Crystal record: Hf6AlGaN2 (Amm2)

Hf6AlGaN2 was derived from Zr3AlN (Cmcm) by replacing 50% of the Al by Ga in an ordered pattern, then replacing Zr by Hf.

The geometry is from r2SCAN (VASP, 520 eV cutoff) under symmetry constraints. Values from the machine-learned potential SevenNet-0 follow a separate relaxation.

Computing times, on virtual CPUs of a shared Intel Xeon server
Method | k-points | One run
r2SCAN (VASP) | 10×10×4 | 3.6 min on 8 CPUs
MS1 (VASP) | 10×10×4 | 6.8 min on 4 CPUs
SevenNet-0 | n/a | under 1 s on 1 CPU
One run is the wall time to compute the 10-atom cell from scratch, at fixed geometry with those k-points, plus any analysis of its bands, orbitals and charges, which differs between methods.

The density of states is a broadened average over interpolated bands, and can be 20% or more from the value at the Fermi level itself.

The crystal is orthorhombic (Amm2). Its primitive cell in fractional coordinates:
a, b, c = 5.881, 5.881, 8.754 Å; α, β, γ = 90°, 90°, 147.25°
N 0.0005 0.9995 0.002
N 0.0005 0.9995 0.498
Ga 0.254 0.746 0.25
Al 0.747 0.253 0.75
Hf 0.9516 0.0484 0.25
Hf 0.0451 0.9549 0.75
Hf 0.6285 0.3715 0.0466
Hf 0.3722 0.6278 0.9561
Hf 0.3722 0.6278 0.5439
Hf 0.6285 0.3715 0.4534

Formation energy (eV/atom): r2SCAN gives −1.133, SevenNet-0 gives −1.022
Volume per atom (Å³): r2SCAN gives 16.38, SevenNet-0 gives 16.75
Bulk modulus (GPa): SevenNet-0 gives 136
Density of states at E_F (states/eV per atom): r2SCAN gives 0.45

It has no band gap in r2SCAN, and the states at the Fermi level are mainly Hf d.

At 0 K, SevenNet-0 finds no imaginary vibration in a supercell of 80 atoms.